Relaxed structures: Pt2Te3

The amount of S in Pt2Te3 was varied, by putting it in place of one Te atom (site 1 of 3) in cells of 40 and 10 atoms. In each cell the atoms and the lattice relaxed.

Pt2Te3 (R-3m), relaxed in r2SCAN (our DFT code):
{"group": "R-3m", "cell": {"a": 4.017, "c": 53.515}, "sites": [["Pt", "6c", 0, 0, 0.0519], ["Pt", "6c", 0, 0, 0.1529], ["Te", "6c", 0, 0, 0.2554], ["Te", "6c", 0, 0, 0.3598], ["Te", "6c", 0, 0, 0.4636]]}

Pt2Te3 (R-3m), relaxed in LDA (VASP):
{"group": "R-3m", "cell": {"a": 3.993, "c": 50.044}, "sites": [["Pt", "6c", 0, 0, 0.0512], ["Pt", "6c", 0, 0, 0.1525], ["Te", "6c", 0, 0, 0.2547], ["Te", "6c", 0, 0, 0.3577], ["Te", "6c", 0, 0, 0.4618]]}

Pt2Te3 (R-3m), relaxed in HSE06 (our DFT code):
{"group": "R-3m", "cell": {"a": 4.009, "c": 52.308}, "sites": [["Pt", "6c", 0, 0, 0.0518], ["Pt", "6c", 0, 0, 0.1528], ["Te", "6c", 0, 0, 0.2553], ["Te", "6c", 0, 0, 0.3595], ["Te", "6c", 0, 0, 0.4633]]}

S substituting for Te (site 1 of 3) in Pt2Te3 (R-3m), 4.17% S, relaxed in r2SCAN (our DFT code):
40
Lattice="-4.004 6.9351 0 8.0059 -0.0012 0.0007 4.0013 2.3102 -17.8105" pbc="T T T"
Te 4.002 4.619 -16.414
Te 7.999 4.618 -16.413
Te 1.997 8.091 -16.414
Te 6 8.088 -16.409
Pt 3.999 2.309 -15.039
Pt 8.003 2.308 -15.038
Pt 1.997 5.777 -15.048
Pt 6 5.776 -15.038
Te 6.001 3.465 -13.643
Te 10.004 3.466 -13.643
Te 3.996 6.931 -13.643
Te 8.004 6.93 -13.643
Te 4.001 4.622 -10.845
Te 8.004 4.621 -10.844
Te 1.999 8.09 -10.845
Te 6.002 8.089 -10.847
Pt 4.002 2.311 -9.63
Pt 8.006 2.31 -9.629
Pt 2 5.778 -9.626
Pt 6.003 5.778 -9.629
Pt 2 3.467 -8.151
Pt 6.003 3.466 -8.155
Pt -0.001 6.934 -8.151
Pt 4 6.933 -8.15
Te 2.001 1.155 -6.935
Te 6.004 1.156 -6.933
Te -0.002 4.623 -6.934
Te 4.003 4.622 -6.933
Te -0.013 2.322 -4.207
Te 4.02 2.321 -4.207
Te -2 5.763 -4.207
S 2.003 5.78 -3.912
Pt 2.003 3.523 -2.815
Pt 6.006 3.467 -2.787
Pt 0.048 6.908 -2.815
Pt 3.956 6.908 -2.814
Te 2.003 1.156 -1.583
Te 6.006 1.164 -1.409
Te -0.006 4.62 -1.41
Te 4.011 4.619 -1.409

S substituting for Te (site 1 of 3) in Pt2Te3 (R-3m), 4.17% S, relaxed in PBEsol (our DFT code):
40
Lattice="-3.9956 6.9205 0 7.9882 -0.0017 0.0018 3.9897 2.3034 -16.8313" pbc="T T T"
Te 3.99 4.607 -15.608
Te 7.979 4.607 -15.607
Te 1.989 8.072 -15.608
Te 5.984 8.069 -15.599
Pt 3.989 2.303 -14.253
Pt 7.981 2.301 -14.253
Pt 1.99 5.762 -14.262
Pt 5.984 5.761 -14.253
Te 5.985 3.455 -12.87
Te 9.978 3.456 -12.868
Te 3.984 6.914 -12.869
Te 7.982 6.914 -12.868
Te 3.991 4.611 -10.332
Te 7.984 4.61 -10.331
Te 1.993 8.072 -10.332
Te 5.987 8.07 -10.334
Pt 3.992 2.305 -9.121
Pt 7.986 2.304 -9.12
Pt 1.994 5.765 -9.121
Pt 5.988 5.764 -9.12
Pt 1.994 3.461 -7.685
Pt 5.988 3.457 -7.688
Pt -0.001 6.917 -7.685
Pt 3.988 6.916 -7.685
Te 1.995 1.152 -6.479
Te 5.989 1.15 -6.472
Te -0.001 4.613 -6.472
Te 3.991 4.612 -6.472
Te -0.01 2.315 -3.99
Te 4.008 2.314 -3.989
Te -1.996 5.754 -3.99
S 1.999 5.768 -3.701
Pt 1.998 3.52 -2.621
Pt 5.992 3.46 -2.587
Pt 0.052 6.891 -2.621
Pt 3.943 6.89 -2.62
Te 1.998 1.154 -1.395
Te 5.992 1.159 -1.235
Te -0.004 4.611 -1.237
Te 4 4.61 -1.235

S substituting for Te (site 1 of 3) in Pt2Te3 (R-3m), 4.17% S, relaxed in HSE06 (our DFT code):
40
Lattice="-3.9965 6.9222 0 7.9902 -0.0016 0.0008 3.9932 2.3055 -17.4407" pbc="T T T"
Te 3.994 4.61 -16.084
Te 7.984 4.61 -16.084
Te 1.993 8.076 -16.084
Te 5.988 8.072 -16.079
Pt 3.992 2.305 -14.731
Pt 7.987 2.304 -14.731
Pt 1.994 5.766 -14.741
Pt 5.989 5.765 -14.731
Te 5.99 3.458 -13.355
Te 9.984 3.46 -13.355
Te 3.988 6.917 -13.355
Te 7.988 6.917 -13.355
Te 3.992 4.613 -10.637
Te 7.987 4.612 -10.637
Te 1.994 8.073 -10.637
Te 5.989 8.073 -10.641
Pt 3.994 2.306 -9.443
Pt 7.99 2.305 -9.442
Pt 1.996 5.767 -9.436
Pt 5.991 5.767 -9.442
Pt 1.996 3.46 -7.989
Pt 5.991 3.459 -7.998
Pt -0.002 6.921 -7.989
Pt 3.992 6.92 -7.988
Te 1.998 1.153 -6.792
Te 5.993 1.156 -6.794
Te -0.004 4.613 -6.795
Te 3.998 4.611 -6.794
Te -0.014 2.317 -4.111
Te 4.011 2.316 -4.111
Te -1.997 5.752 -4.111
S 1.998 5.768 -3.812
Pt 1.998 3.519 -2.74
Pt 5.993 3.46 -2.71
Pt 0.05 6.893 -2.74
Pt 3.945 6.892 -2.739
Te 1.998 1.154 -1.53
Te 5.994 1.162 -1.353
Te -0.007 4.611 -1.353
Te 4.003 4.61 -1.353

S substituting for Te (site 1 of 3) in Pt2Te3 (R-3m), 16.7% S, relaxed in r2SCAN (our DFT code):
10
Lattice="1.9726 -3.4167 0 3.9452 0 0 -0.0001 -2.2778 18.0484" pbc="T T T"
Te 1.973 -1.139 1.49
Pt 1.973 -3.417 2.905
Te 3.945 -2.278 4.324
Te 1.973 -1.139 7.164
Pt 1.973 -3.417 8.417
Pt 3.945 -2.278 9.92
Te 3.945 -4.556 11.175
S 1.973 -3.417 13.74
Pt 3.945 -2.278 14.885
Te 3.945 -4.556 16.222

S substituting for Te (site 1 of 3) in Pt2Te3 (R-3m), 16.7% S, relaxed in PBEsol (our DFT code) (doubtful: it relaxed to a cell whose proportions differ from the given one's by over 8%):
10
Lattice="1.9739 -3.4189 0 3.9479 0 0 -0.0002 -2.2794 16.5355" pbc="T T T"
Te 1.974 -1.14 1.092
Pt 1.974 -3.419 2.469
Te 3.948 -2.279 3.885
Te 1.974 -1.14 6.434
Pt 1.974 -3.419 7.675
Pt 3.948 -2.279 9.131
Te 3.948 -4.559 10.38
S 1.974 -3.419 12.69
Pt 3.948 -2.279 13.805
Te 3.948 -4.559 15.117

S substituting for Te (site 1 of 3) in Pt2Te3 (R-3m), 16.7% S, relaxed in LDA (VASP) (doubtful: it relaxed to a cell whose proportions differ from the given one's by over 8%):
10
Lattice="1.9652 -3.4038 0 3.9303 0 0 -0.0001 -2.2692 16.3999" pbc="T T T"
Te 1.965 -1.135 1.07
Pt 1.965 -3.404 2.445
Te 3.93 -2.269 3.86
Te 1.965 -1.135 6.372
Pt 1.965 -3.404 7.613
Pt 3.93 -2.269 9.062
Te 3.93 -4.538 10.312
S 1.965 -3.404 12.575
Pt 3.93 -2.269 13.69
Te 3.93 -4.538 15

S substituting for Te (site 1 of 3) in Pt2Te3 (R-3m), 16.7% S, relaxed in HSE06 (our DFT code):
10
Lattice="1.9645 -3.4026 0 3.929 0 0 -0.0001 -2.2685 18.2795" pbc="T T T"
Te 1.965 -1.134 1.714
Pt 1.965 -3.403 3.116
Te 3.929 -2.268 4.516
Te 1.964 -1.134 7.273
Pt 1.964 -3.403 8.513
Pt 3.929 -2.268 9.994
Te 3.929 -4.537 11.234
S 1.964 -3.403 13.823
Pt 3.929 -2.268 14.942
Te 3.929 -4.537 16.271
